Relaxed structures: AmBi

In AmBi, one Bi atom in 14 was replaced by Ge or Pb. All runs used one cell of 28 atoms, in which the atoms and the lattice relaxed.

Ge substituting for Bi in AmBi (R-3m), 1 in 14, spin-polarized, relaxed in PBEsol:
{"group": "R-3", "cell": {"a": 11.82, "c": 22.08}, "sites": [["Am", "6c", 0, 0, 0.2492], ["Am", "18f", 0.0418, 0.8167, 0.9196], ["Am", "18f", 0.0495, 0.8105, 0.4165], ["Bi", "3b", 0, 0, 0.5], ["Bi", "18f", 0.0415, 0.802, 0.1683], ["Bi", "18f", 0.0499, 0.8112, 0.6674], ["Ge", "3a", 0, 0, 0]]}

Ge substituting for Bi in AmBi (R-3m), 1 in 14, spin-polarized, relaxed in LDA:
{"group": "R-3", "cell": {"a": 11.663, "c": 21.794}, "sites": [["Am", "6c", 0, 0, 0.2491], ["Am", "18f", 0.0416, 0.8168, 0.9196], ["Am", "18f", 0.0497, 0.8107, 0.4165], ["Bi", "3b", 0, 0, 0.5], ["Bi", "18f", 0.0415, 0.8019, 0.1682], ["Bi", "18f", 0.0501, 0.8113, 0.6674], ["Ge", "3a", 0, 0, 0]]}

Pb substituting for Bi in AmBi (R-3m), 1 in 14, spin-polarized, relaxed in PBEsol:
{"group": "R-3", "cell": {"a": 11.882, "c": 22.24}, "sites": [["Am", "6c", 0, 0, 0.2498], ["Am", "18f", 0.0468, 0.8091, 0.4166], ["Am", "18f", 0.0484, 0.8076, 0.916], ["Bi", "3b", 0, 0, 0.5], ["Bi", "18f", 0.0472, 0.8091, 0.6667], ["Bi", "18f", 0.0484, 0.8106, 0.1662], ["Pb", "3a", 0, 0, 0]]}

Pb substituting for Bi in AmBi (R-3m), 1 in 14, spin-polarized, relaxed in LDA:
{"group": "R-3", "cell": {"a": 11.721, "c": 21.946}, "sites": [["Am", "6c", 0, 0, 0.2499], ["Am", "18f", 0.0469, 0.8091, 0.4166], ["Am", "18f", 0.0481, 0.8081, 0.9162], ["Bi", "3b", 0, 0, 0.5], ["Bi", "18f", 0.0474, 0.8092, 0.6666], ["Bi", "18f", 0.0481, 0.8102, 0.1664], ["Pb", "3a", 0, 0, 0]]}
